Mg2ScTa (Pmm2)

The starting structure is that of HfZr (P-6m2), with Zr replaced by equal parts of Sc and Ta and Hf replaced by Mg in one ordered arrangement.

How was it computed?
We optimised the atoms and lattice with plane-wave PBEsol in VASP, keeping the symmetry. For comparison we relaxed it with the machine-learned potential PET-OMat-S.

Computing times, on virtual CPUs of a shared server
Method | k-points | One run
PBEsol (VASP) | 14×8×8 | 2.5 min on 1 CPU
r2SCAN (VASP) | 14×8×8 | 5.8 min on 2 CPUs
PET-OMat-S | n/a | under 1 s on 1 CPU
One run is the wall time to compute the 4-atom cell from scratch, at fixed geometry with those k-points, plus any analysis of its bands, orbitals and charges, which differs between methods.

The density of states is a broadened average over interpolated bands, and can be 20% or more from the value at the Fermi level itself. PBEsol: This metal's shear constants change too much with the k-mesh or smearing to give.

Where are the atoms?
data_Mg2ScTa
_symmetry_space_group_name_H-M 'Pmm2'
_symmetry_Int_Tables_number 25
_cell_length_a 2.901
_cell_length_b 5.275
_cell_length_c 5.258
_cell_angle_alpha 90
_cell_angle_beta 90
_cell_angle_gamma 90
loop_
_atom_site_label
_atom_site_fract_x
_atom_site_fract_y
_atom_site_fract_z
Mg1 0.5 0.5 0.1665
Mg2 0 0.5 0.6848
Sc1 0.5 0 0.4929
Ta1 0 0 0.9891

What does the calculation predict?
Formation energy (eV/atom): PBEsol gives 0.265, PET-OMat-S gives 0.249
Volume per atom (Å³): PBEsol gives 20.12, PET-OMat-S gives 20.85
Bulk modulus (GPa): PBEsol gives 74, PET-OMat-S gives 70
Density of states at E_F (states/eV per atom): PBEsol gives 0.97
Highest phonon at Γ (cm⁻¹): PBEsol gives 309, PET-OMat-S gives 305

It has no band gap in PBEsol, and the states at the Fermi level are mainly Ta d and Sc d. Local-orbital PBEsol in the program CP2K has no result, as it failed a test of convergence.

What is known of its stability?
At 0 K, PBEsol finds no imaginary vibration at the zone centre, though PET-OMat-S finds a vibration that is very soft or unstable. In PBEsol it is unstable against its elements.